Gd2Mn12As7 (P-6)

The starting structure is that of Sm2Mn12P7 (P-6), with Sm replaced by Gd, and P replaced by As.

Method
VASP relaxed the atoms and the lattice in PBE+U, with PBE PAW potentials (Mn_pv, As, Gd), a 520 eV cutoff, Gaussian smearing of 0.1 eV, U = 6 eV on Gd f and 3×3×7 k-points along the computed cell's own vectors. The spins are collinear and spin–orbit coupling is left out, so no moment has an orbital part. An atom's moment is the part within a sphere round it, so the atoms' moments needn't add up to the cell's. In a test, such moments on V to Ni lay typically 0.2 to 0.4 μB from measured ordered moments. In a test, a search of spin orders like the one below ended with antiparallel spins for three in four known antiferromagnets, and with parallel ones for seven in eight ferromagnets.

Computing times, on virtual CPUs of a shared Intel Xeon server
Method | k-points | Work | Runs | Total CPU time
PBE+U (VASP) | 3×3×7 | 1 cell of 21 atoms, relaxed | 6 | 9.6 h
A total includes any relaxation, mostly from another method's geometry, and further runs for band edges, spin states, other properties or references, whose cells and meshes can differ.

The PBE+U formation energy is against the pure elements, each relaxed by the same method, and has no fitted corrections. In a test on known compounds, such values lay typically 0.05 eV per atom from measured enthalpies, and over 0.18 in one case of ten. It doesn't show whether the crystal is stable against other compounds.

Structure
The crystal is hexagonal (P-6). Its 21-atom cell in extended XYZ format, in Å:
21
Lattice="9.9063 0 0 -4.9531 8.5791 0 0 0 3.6583" pbc="T T T"
Mn 4.085 0.389 1.829
Mn 7.527 3.343 1.829
Mn 3.247 4.847 1.829
Mn 0.238 2.395 1.829
Mn 2.76 7.588 1.829
Mn -2.998 7.176 1.829
Mn 1.669 3.674 0
Mn 0.937 8.188 0
Mn -2.606 5.296 0
Mn 1.761 0.747 0
Mn 8.379 1.151 0
Mn 4.72 6.681 0
As -0.812 3.593 0
As 2.248 6.079 0
As -1.436 7.486 0
As 0 0 1.829
As 2.678 2.41 1.829
As 6.48 1.114 1.829
As 5.701 5.055 1.829
Gd 4.953 2.86 0
Gd 0 5.719 1.829

Spin moments in μB, in the same order of atoms:
PBE+U: 2.34 2.34 2.34 2.08 2.08 2.08 1.95 1.95 1.95 3.11 3.11 3.11 −0.07 −0.07 −0.07 −0.13 −0.07 −0.07 −0.07 −6.97 −6.96

Results
Property | Method and value
Net spin moment of the 21-atom cell | PBE+U gives 13.58 μB
Formation energy | PBE+U gives −0.362 eV/atom
Volume | PBE+U gives 14.81 Å³ per atom

In PBE+U the state given has antiparallel spins that don't cancel, and no gap or one of under 0.1 eV. Its spins started with sizes of 4 μB on Mn and 7 μB on Gd. The crystal was first relaxed from a start with the spin of Gd opposed to those of the 3d metals, and two other patterns of signs were then tried at that geometry. The first state is the one given. The nearest other had parallel spins, with a net moment of 42.12 μB for this cell, and lay 15 meV per atom of Gd or Mn above it. An order that wasn't tried may lie lower. The relaxation kept the symmetry of the atoms and their starting spins. Any distortions of under 0.02 Å were then averaged out.